Relaxed structures: MoB2

In MoB2, every Mo atom was replaced by W or Re. Each began in the structure of MoB2, and the atoms and the lattice relaxed within its symmetry.

MoB2 (R-3m), relaxed in PBEsol (VASP):
{"group": "R-3m", "cell": {"a": 3.003, "c": 20.799}, "sites": [["B", "6c", 0, 0, 0.1818], ["B", "6c", 0, 0, 0.3322], ["Mo", "6c", 0, 0, 0.0755]]}

WB2 (R-3m), relaxed in PBEsol (VASP):
{"group": "R-3m", "cell": {"a": 3.002, "c": 20.926}, "sites": [["B", "6c", 0, 0, 0.182], ["B", "6c", 0, 0, 0.3319], ["W", "6c", 0, 0, 0.0761]]}
